Relaxed structures: Ti2HfMoC4

Biaxial strain was applied to Ti2HfMoC4 in the (001) plane. Positive strain is tensile. Indices refer to the conventional cell of the ordered crystal (C2/m). The atoms and the rest of the lattice relaxed, so that the only stress is the imposed one.

Ti2HfMoC4 (C2/m), -0.75% biaxial strain in the (001) plane, relaxed in r2SCAN:
{"group": "C2/m", "cell": {"a": 10.251, "b": 3.097, "c": 5.421, "beta": 100.12}, "sites": [["C", "4i", 0.1277, 0, 0.3824], ["C", "4i", 0.1293, 0.5, 0.8687], ["Hf", "2a", 0, 0, 0], ["Mo", "2d", 0, 0.5, 0.5], ["Ti", "4i", 0.2485, 0.5, 0.2534]]}

Ti2HfMoC4 (C2/m), -0.75% biaxial strain in the (001) plane, relaxed in PBEsol:
{"group": "C2/m", "cell": {"a": 10.172, "b": 3.075, "c": 5.385, "beta": 100.17}, "sites": [["C", "4i", 0.1278, 0, 0.3828], ["C", "4i", 0.1298, 0.5, 0.8685], ["Hf", "2a", 0, 0, 0], ["Mo", "2d", 0, 0.5, 0.5], ["Ti", "4i", 0.2482, 0.5, 0.253]]}

Ti2HfMoC4 (C2/m), -0.75% biaxial strain in the (001) plane, relaxed in HSE06:
{"group": "C2/m", "cell": {"a": 10.206, "b": 3.078, "c": 5.398, "beta": 100.14}, "sites": [["C", "4i", 0.1278, 0, 0.3836], ["C", "4i", 0.1301, 0.5, 0.8681], ["Hf", "2a", 0, 0, 0], ["Mo", "2d", 0, 0.5, 0.5], ["Ti", "4i", 0.2483, 0.5, 0.2531]]}

Ti2HfMoC4 (C2/m), +0.75% biaxial strain in the (001) plane, relaxed in r2SCAN:
{"group": "C2/m", "cell": {"a": 10.406, "b": 3.144, "c": 5.382, "beta": 100.22}, "sites": [["C", "4i", 0.1276, 0, 0.3827], ["C", "4i", 0.129, 0.5, 0.8696], ["Hf", "2a", 0, 0, 0], ["Mo", "2d", 0, 0.5, 0.5], ["Ti", "4i", 0.2481, 0.5, 0.2525]]}

Ti2HfMoC4 (C2/m), +0.75% biaxial strain in the (001) plane, relaxed in PBEsol:
{"group": "C2/m", "cell": {"a": 10.326, "b": 3.121, "c": 5.344, "beta": 100.17}, "sites": [["C", "4i", 0.1277, 0, 0.3831], ["C", "4i", 0.1294, 0.5, 0.8693], ["Hf", "2a", 0, 0, 0], ["Mo", "2d", 0, 0.5, 0.5], ["Ti", "4i", 0.2478, 0.5, 0.2521]]}

Ti2HfMoC4 (C2/m), +0.75% biaxial strain in the (001) plane, relaxed in HSE06:
{"group": "C2/m", "cell": {"a": 10.36, "b": 3.124, "c": 5.359, "beta": 100.24}, "sites": [["C", "4i", 0.1278, 0, 0.384], ["C", "4i", 0.1298, 0.5, 0.8689], ["Hf", "2a", 0, 0, 0], ["Mo", "2d", 0, 0.5, 0.5], ["Ti", "4i", 0.248, 0.5, 0.2523]]}

Ti2HfMoC4 (C2/m), +1.5% biaxial strain in the (001) plane, relaxed in r2SCAN:
{"group": "C2/m", "cell": {"a": 10.483, "b": 3.167, "c": 5.364, "beta": 100.29}, "sites": [["C", "4i", 0.1276, 0, 0.3829], ["C", "4i", 0.1288, 0.5, 0.8699], ["Hf", "2a", 0, 0, 0], ["Mo", "2d", 0, 0.5, 0.5], ["Ti", "4i", 0.2479, 0.5, 0.2521]]}

Ti2HfMoC4 (C2/m), +1.5% biaxial strain in the (001) plane, relaxed in PBEsol:
{"group": "C2/m", "cell": {"a": 10.403, "b": 3.144, "c": 5.325, "beta": 100.19}, "sites": [["C", "4i", 0.1276, 0, 0.3833], ["C", "4i", 0.1293, 0.5, 0.8697], ["Hf", "2a", 0, 0, 0], ["Mo", "2d", 0, 0.5, 0.5], ["Ti", "4i", 0.2476, 0.5, 0.2517]]}

Ti2HfMoC4 (C2/m), +1.5% biaxial strain in the (001) plane, relaxed in HSE06:
{"group": "C2/m", "cell": {"a": 10.437, "b": 3.148, "c": 5.34, "beta": 100.31}, "sites": [["C", "4i", 0.1278, 0, 0.3841], ["C", "4i", 0.1296, 0.5, 0.8692], ["Hf", "2a", 0, 0, 0], ["Mo", "2d", 0, 0.5, 0.5], ["Ti", "4i", 0.2478, 0.5, 0.2519]]}

Ti2HfMoC4 (C2/m), +1.5% biaxial strain in the (001) plane, other dimensions held, relaxed in r2SCAN:
{"group": "C2/m", "cell": {"a": 10.483, "b": 3.167, "c": 5.404, "beta": 100.31}, "sites": [["C", "4i", 0.1275, 0, 0.3828], ["C", "4i", 0.1287, 0.5, 0.8696], ["Hf", "2a", 0, 0, 0], ["Mo", "2d", 0, 0.5, 0.5], ["Ti", "4i", 0.2482, 0.5, 0.2525]]}

Ti2HfMoC4 (C2/m), +1.5% biaxial strain in the (001) plane, other dimensions held, relaxed in PBEsol:
{"group": "C2/m", "cell": {"a": 10.403, "b": 3.144, "c": 5.366, "beta": 100.31}, "sites": [["C", "4i", 0.1275, 0, 0.3832], ["C", "4i", 0.1292, 0.5, 0.8693], ["Hf", "2a", 0, 0, 0], ["Mo", "2d", 0, 0.5, 0.5], ["Ti", "4i", 0.2478, 0.5, 0.2521]]}

Ti2HfMoC4 (C2/m), +1.5% biaxial strain in the (001) plane, other dimensions held, relaxed in HSE06:
{"group": "C2/m", "cell": {"a": 10.437, "b": 3.148, "c": 5.38, "beta": 100.33}, "sites": [["C", "4i", 0.1277, 0, 0.3841], ["C", "4i", 0.1296, 0.5, 0.8689], ["Hf", "2a", 0, 0, 0], ["Mo", "2d", 0, 0.5, 0.5], ["Ti", "4i", 0.2481, 0.5, 0.2523]]}
